Relaxed structures: Mg7Zn

One point defect at a time was put into Mg7Zn: Mg vacancy (site 3 of 3); Zn vacancy; Mg-on-Zn antisite. The perfect cell has 72 atoms. Its lattice was held, and the atoms relaxed.

Mg7Zn (P3m1), relaxed in r2SCAN:
{"group": "P3m1", "cell": {"a": 6.238, "c": 5.031}, "sites": [["Mg", "1b", "1/3", "2/3", 0.9996], ["Mg", "3d", 0.001, 0.5005, 0.4998], ["Mg", "3d", 0.3265, 0.1632, 0], ["Zn", "1a", 0, 0, 0.5007]]}

Mg7Zn (P3m1), relaxed in PBEsol:
{"group": "P3m1", "cell": {"a": 6.228, "c": 5.027}, "sites": [["Mg", "1b", "1/3", "2/3", 0.9999], ["Mg", "3d", 0.0009, 0.5005, 0.4999], ["Mg", "3d", 0.3261, 0.163, 0], ["Zn", "1a", 0, 0, 0.5002]]}

A neutral Mg vacancy (site 3 of 3) in Mg7Zn (P3m1), 72-atom cell, relaxed in r2SCAN:
{"group": "R3m", "cell": {"a": 18.714, "c": 15.092}, "sites": [["Mg", "3a", 0, 0, 0.2206], ["Mg", "3a", 0, 0, 0.5569], ["Mg", "9b", 0.0022, 0.5011, 0.2222], ["Mg", "9b", 0.0028, 0.5014, 0.889], ["Mg", "9b", 0.0031, 0.5015, 0.5554], ["Mg", "9b", 0.1091, 0.0545, 0.053], ["Mg", "9b", 0.1093, 0.0546, 0.7248], ["Mg", "9b", 0.1104, 0.0552, 0.3888], ["Mg", "18c", 0.0005, 0.3337, 0.5555], ["Mg", "18c", 0.0019, 0.1673, 0.556], ["Mg", "18c", 0.0019, 0.1673, 0.2216], ["Mg", "18c", 0.0021, 0.1662, 0.889], ["Mg", "18c", 0.1106, 0.3887, 0.0554], ["Mg", "18c", 0.1111, 0.3893, 0.7219], ["Mg", "18c", 0.1112, 0.3896, 0.3892], ["Zn", "9b", 0.1099, 0.2199, 0.7236], ["Zn", "9b", 0.1101, 0.2201, 0.0547], ["Zn", "9b", 0.1107, 0.2215, 0.3892]]}

A neutral Mg vacancy (site 3 of 3) in Mg7Zn (P3m1), 72-atom cell, relaxed in PBEsol:
{"group": "R3m", "cell": {"a": 18.685, "c": 15.08}, "sites": [["Mg", "3a", 0, 0, 0.2206], ["Mg", "3a", 0, 0, 0.557], ["Mg", "9b", 0.0024, 0.5012, 0.2222], ["Mg", "9b", 0.003, 0.5015, 0.8891], ["Mg", "9b", 0.0034, 0.5017, 0.5554], ["Mg", "9b", 0.1089, 0.0545, 0.0527], ["Mg", "9b", 0.1091, 0.0545, 0.7251], ["Mg", "9b", 0.1104, 0.0552, 0.3888], ["Mg", "18c", 0.0005, 0.3337, 0.5556], ["Mg", "18c", 0.002, 0.1673, 0.2215], ["Mg", "18c", 0.0021, 0.1673, 0.5561], ["Mg", "18c", 0.0023, 0.1659, 0.889], ["Mg", "18c", 0.1107, 0.3888, 0.0555], ["Mg", "18c", 0.1111, 0.3893, 0.7219], ["Mg", "18c", 0.1113, 0.3897, 0.3892], ["Zn", "9b", 0.1101, 0.2202, 0.7233], ["Zn", "9b", 0.1101, 0.2202, 0.0546], ["Zn", "9b", 0.1107, 0.2214, 0.3891]]}

A neutral Zn vacancy in Mg7Zn (P3m1), 72-atom cell, relaxed in r2SCAN:
{"group": "R3m", "cell": {"a": 18.714, "c": 15.092}, "sites": [["Mg", "9b", 0.0543, 0.1085, 0.3337], ["Mg", "9b", 0.0546, 0.1093, 0.665], ["Mg", "9b", 0.0546, 0.1093, 0.0012], ["Mg", "9b", 0.1667, 0.3334, 0.4996], ["Mg", "9b", 0.167, 0.3341, 0.1671], ["Mg", "9b", 0.1673, 0.3345, 0.8332], ["Mg", "9b", 0.2206, 0.1103, 0.9992], ["Mg", "9b", 0.2207, 0.1103, 0.6673], ["Mg", "9b", 0.2219, 0.111, 0.3332], ["Mg", "18c", 0.0001, 0.1688, 0.8332], ["Mg", "18c", 0.0538, 0.4419, 0.3326], ["Mg", "18c", 0.054, 0.4421, 0.0001], ["Mg", "18c", 0.0543, 0.4423, 0.6674], ["Mg", "18c", 0.1664, 0.0001, 0.167], ["Mg", "18c", 0.1669, 0.0004, 0.4996], ["Zn", "3a", 0, 0, 0.1672], ["Zn", "3a", 0, 0, 0.4998], ["Zn", "18c", 0.0006, 0.3346, 0.5003]]}

A neutral Zn vacancy in Mg7Zn (P3m1), 72-atom cell, relaxed in PBEsol:
{"group": "R3m", "cell": {"a": 18.685, "c": 15.08}, "sites": [["Mg", "9b", 0.0542, 0.1084, 0.3337], ["Mg", "9b", 0.0545, 0.1091, 0.6653], ["Mg", "9b", 0.0545, 0.1091, 0.0009], ["Mg", "9b", 0.1667, 0.3334, 0.4996], ["Mg", "9b", 0.167, 0.3341, 0.1672], ["Mg", "9b", 0.1672, 0.3345, 0.8332], ["Mg", "9b", 0.2208, 0.1104, 0.9994], ["Mg", "9b", 0.2208, 0.1104, 0.6673], ["Mg", "9b", 0.222, 0.111, 0.3333], ["Mg", "18c", 0.0001, 0.1685, 0.8332], ["Mg", "18c", 0.0538, 0.4417, 0.3326], ["Mg", "18c", 0.054, 0.442, 0], ["Mg", "18c", 0.0542, 0.4422, 0.6674], ["Mg", "18c", 0.1663, 0.0001, 0.167], ["Mg", "18c", 0.1668, 0.0004, 0.4997], ["Zn", "3a", 0, 0, 0.1672], ["Zn", "3a", 0, 0, 0.4996], ["Zn", "18c", 0.0006, 0.3346, 0.5001]]}

A neutral Mg-on-Zn antisite in Mg7Zn (P3m1), 72-atom cell, relaxed in r2SCAN:
{"group": "R3m", "cell": {"a": 18.714, "c": 15.092}, "sites": [["Mg", "3a", 0, 0, 0.8332], ["Mg", "9b", 0.0001, 0.5001, 0.1662], ["Mg", "9b", 0.0544, 0.1088, 0.3337], ["Mg", "9b", 0.0552, 0.1105, 0.0033], ["Mg", "9b", 0.0553, 0.1106, 0.663], ["Mg", "9b", 0.1669, 0.3337, 0.1672], ["Mg", "9b", 0.1676, 0.3352, 0.8331], ["Mg", "9b", 0.2207, 0.1103, 0.9991], ["Mg", "9b", 0.221, 0.1105, 0.6671], ["Mg", "9b", 0.2219, 0.111, 0.3335], ["Mg", "18c", 0.0007, 0.1707, 0.8331], ["Mg", "18c", 0.0532, 0.4415, 0.3323], ["Mg", "18c", 0.0536, 0.442, 0.6677], ["Mg", "18c", 0.054, 0.4421, 0.0001], ["Mg", "18c", 0.1664, 0.4991, 0.166], ["Mg", "18c", 0.1667, 0.4998, 0.8341], ["Zn", "3a", 0, 0, 0.1692], ["Zn", "3a", 0, 0, 0.4981], ["Zn", "18c", 0.0001, 0.3329, 0.1669]]}

A neutral Mg-on-Zn antisite in Mg7Zn (P3m1), 72-atom cell, relaxed in PBEsol:
{"group": "R3m", "cell": {"a": 18.685, "c": 15.08}, "sites": [["Mg", "3a", 0, 0, 0.8331], ["Mg", "9b", 0.0001, 0.5001, 0.1662], ["Mg", "9b", 0.0544, 0.1087, 0.3337], ["Mg", "9b", 0.0552, 0.1103, 0.0034], ["Mg", "9b", 0.0552, 0.1105, 0.6629], ["Mg", "9b", 0.1669, 0.3337, 0.1673], ["Mg", "9b", 0.1676, 0.3352, 0.8331], ["Mg", "9b", 0.2208, 0.1104, 0.9993], ["Mg", "9b", 0.2211, 0.1105, 0.6671], ["Mg", "9b", 0.2219, 0.111, 0.3336], ["Mg", "18c", 0.0007, 0.1707, 0.8332], ["Mg", "18c", 0.0532, 0.4414, 0.3322], ["Mg", "18c", 0.0536, 0.4419, 0.6677], ["Mg", "18c", 0.0539, 0.4421, 0], ["Mg", "18c", 0.1664, 0.4992, 0.166], ["Mg", "18c", 0.1667, 0.4998, 0.8341], ["Zn", "3a", 0, 0, 0.1693], ["Zn", "3a", 0, 0, 0.4978], ["Zn", "18c", 0.0002, 0.3329, 0.1667]]}
